Relaxed structures: GeSi2N4

In GeSi2N4, every N atom was replaced by P or Sb. Each began in the structure of GeSi2N4, and the atoms and the lattice relaxed within its symmetry.

GeSi2P4 (P21/m), unstable to distortion according to a learned potential, relaxed in PBEsol (VASP):
{"group": "P2_1/m", "cell": {"a": 9.633, "b": 3.704, "c": 9.818, "beta": 119.35}, "sites": [["Ge", "2e", 0.1714, 0.75, 0.7793], ["P", "2e", 0.0247, 0.25, 0.6353], ["P", "2e", 0.3384, 0.75, 0.6694], ["P", "2e", 0.3466, 0.25, 0.3785], ["P", "2e", 0.3831, 0.75, 0.0376], ["Si", "2e", 0.2294, 0.75, 0.4094], ["Si", "2e", 0.3977, 0.25, 0.1785]]}

GeSi2Sb4 (P21/m), unstable to distortion according to a learned potential, relaxed in PBEsol (VASP):
{"group": "P2_1/m", "cell": {"a": 10.854, "b": 4.033, "c": 10.89, "beta": 112.56}, "sites": [["Ge", "2e", 0.1548, 0.75, 0.8199], ["Sb", "2e", 0.0485, 0.25, 0.6337], ["Sb", "2e", 0.3188, 0.75, 0.6833], ["Sb", "2e", 0.3675, 0.25, 0.4259], ["Sb", "2e", 0.4018, 0.75, 0.0484], ["Si", "2e", 0.212, 0.75, 0.4225], ["Si", "2e", 0.4184, 0.25, 0.2077]]}
